Relaxed structures: HfZrMo4

In HfZrMo4, one Hf atom in 4 was replaced by Ti, V or W. All runs used one cell of 24 atoms, in which the atoms and the lattice relaxed.

Ti substituting for Hf in HfZrMo4 (F-43m), 1 in 4, relaxed in PBE (VASP):
{"group": "P-43m", "cell": {"a": 7.575}, "sites": [["Hf", "3d", 0, 0, 0.5], ["Mo", "4e", 0.1253, 0.1253, 0.8747], ["Mo", "12i", 0.1261, 0.3756, 0.6243], ["Ti", "1b", 0.5, 0.5, 0.5], ["Zr", "4e", 0.2512, 0.2512, 0.2512]]}

V substituting for Hf in HfZrMo4 (F-43m), 1 in 4, relaxed in PBE (VASP):
{"group": "P-43m", "cell": {"a": 7.563}, "sites": [["Hf", "3d", 0, 0, 0.5], ["Mo", "4e", 0.1257, 0.1257, 0.8743], ["Mo", "12i", 0.1269, 0.3762, 0.6238], ["V", "1b", 0.5, 0.5, 0.5], ["Zr", "4e", 0.2514, 0.2514, 0.2514]]}

W substituting for Hf in HfZrMo4 (F-43m), 1 in 4, relaxed in PBE (VASP):
{"group": "P-43m", "cell": {"a": 7.564}, "sites": [["Hf", "3d", 0, 0, 0.5], ["Mo", "4e", 0.126, 0.126, 0.874], ["Mo", "12i", 0.1269, 0.3763, 0.6237], ["W", "1b", 0.5, 0.5, 0.5], ["Zr", "4e", 0.2508, 0.2508, 0.2508]]}
